Relaxed structures: Ba2CaMoO6

In Ba2CaMoO6, every Ba atom was replaced by Sr or Pb. Each began in the structure of Ba2CaMoO6, and the atoms and the lattice relaxed within its symmetry.

Ba2CaMoO6 (Fm-3m), relaxed in revTPSS (VASP):
{"group": "Fm-3m", "cell": {"a": 8.415}, "sites": [["Ba", "8c", 0.25, 0.25, 0.25], ["Ca", "4a", 0, 0, 0], ["Mo", "4b", 0, 0, 0.5], ["O", "24e", 0, 0, 0.2704]]}

Sr2CaMoO6 (Fm-3m), unstable to distortion according to a learned potential, relaxed in r2SCAN (VASP):
{"group": "Fm-3m", "cell": {"a": 8.265}, "sites": [["Ca", "4a", 0, 0, 0], ["Mo", "4b", 0, 0, 0.5], ["O", "24e", 0, 0, 0.269], ["Sr", "8c", 0.25, 0.25, 0.25]]}

Pb2CaMoO6 (Fm-3m), unstable to distortion according to a learned potential, relaxed in r2SCAN (VASP) (doubtful):
{"group": "Fm-3m", "cell": {"a": 8.292}, "sites": [["Ca", "4a", 0, 0, 0], ["Mo", "4b", 0, 0, 0.5], ["O", "24e", 0, 0, 0.2696], ["Pb", "8c", 0.25, 0.25, 0.25]]}

Pb2CaMoO6 (Fm-3m), unstable to distortion according to a learned potential, relaxed in PBE (Quantum ESPRESSO):
{"group": "Fm-3m", "cell": {"a": 8.349}, "sites": [["Ca", "4a", 0, 0, 0], ["Mo", "4b", 0, 0, 0.5], ["O", "24e", 0, 0, 0.2697], ["Pb", "8c", 0.25, 0.25, 0.25]]}

Pb2CaMoO6 (Fm-3m), unstable to distortion according to a learned potential, relaxed in revTPSS (VASP):
{"group": "Fm-3m", "cell": {"a": 8.309}, "sites": [["Ca", "4a", 0, 0, 0], ["Mo", "4b", 0, 0, 0.5], ["O", "24e", 0, 0, 0.2688], ["Pb", "8c", 0.25, 0.25, 0.25]]}

Pb2CaMoO6 (Fm-3m), held on the lattice of Ba2CaMoO6, relaxed in r2SCAN (VASP):
{"group": "Fm-3m", "cell": {"a": 8.403}, "sites": [["Ca", "4a", 0, 0, 0], ["Mo", "4b", 0, 0, 0.5], ["O", "24e", 0, 0, 0.2711], ["Pb", "8c", 0.25, 0.25, 0.25]]}

Pb2CaMoO6 (Fm-3m), held on the lattice of Ba2CaMoO6, relaxed in PBE (Quantum ESPRESSO):
{"group": "Fm-3m", "cell": {"a": 8.459}, "sites": [["Ca", "4a", 0, 0, 0], ["Mo", "4b", 0, 0, 0.5], ["O", "24e", 0, 0, 0.2712], ["Pb", "8c", 0.25, 0.25, 0.25]]}
